Relaxed structures: KNaTa2O6

Biaxial strain was applied to KNaTa2O6 in the (110) plane. Positive strain is tensile. The atoms and the rest of the lattice relaxed, so that the only stress is the imposed one.

KNaTa2O6 (P4/mmm), -2.4% biaxial strain in the (110) plane, relaxed in PBE (VASP):
{"group": "Cmmm", "cell": {"a": 5.527, "b": 5.758, "c": 7.814}, "sites": [["K", "2c", 0, 0.5, 0.5], ["Na", "2b", 0, 0.5, 0], ["O", "2a", 0, 0, 0], ["O", "2d", 0, 0, 0.5], ["O", "8m", 0.25, 0.25, 0.2443], ["Ta", "4k", 0, 0, 0.2477]]}

KNaTa2O6 (P4/mmm), -1.2% biaxial strain in the (110) plane, relaxed in PBE (VASP):
{"group": "Cmmm", "cell": {"a": 5.595, "b": 5.71, "c": 7.91}, "sites": [["K", "2c", 0, 0.5, 0.5], ["Na", "2b", 0, 0.5, 0], ["O", "2a", 0, 0, 0], ["O", "2d", 0, 0, 0.5], ["O", "8m", 0.25, 0.25, 0.2445], ["Ta", "4k", 0, 0, 0.2476]]}

KNaTa2O6 (P4/mmm), +1.2% biaxial strain in the (110) plane, relaxed in PBE (VASP):
{"group": "Cmmm", "cell": {"a": 5.617, "b": 5.731, "c": 8.102}, "sites": [["K", "2c", 0, 0.5, 0.5], ["Na", "2b", 0, 0.5, 0], ["O", "2a", 0, 0, 0], ["O", "2d", 0, 0, 0.5], ["O", "8m", 0.25, 0.25, 0.2448], ["Ta", "4k", 0, 0, 0.2474]]}

KNaTa2O6 (P4/mmm), +2.4% biaxial strain in the (110) plane, relaxed in PBE (VASP):
{"group": "Cmmm", "cell": {"a": 5.572, "b": 5.799, "c": 8.198}, "sites": [["K", "2c", 0, 0.5, 0.5], ["Na", "2b", 0, 0.5, 0], ["O", "2a", 0, 0, 0], ["O", "2d", 0, 0, 0.5], ["O", "8m", 0.25, 0.25, 0.2449], ["Ta", "4k", 0, 0, 0.2473]]}

KNaTa2O6 (P4/mmm), +2.4% biaxial strain in the (110) plane, other dimensions held, relaxed in PBE (VASP):
{"group": "Cmmm", "cell": {"a": 5.663, "b": 5.799, "c": 8.198}, "sites": [["K", "2c", 0, 0.5, 0.5], ["Na", "2b", 0, 0.5, 0], ["O", "2a", 0, 0, 0], ["O", "2d", 0, 0, 0.5], ["O", "8m", 0.25, 0.25, 0.245], ["Ta", "4k", 0, 0, 0.2473]]}
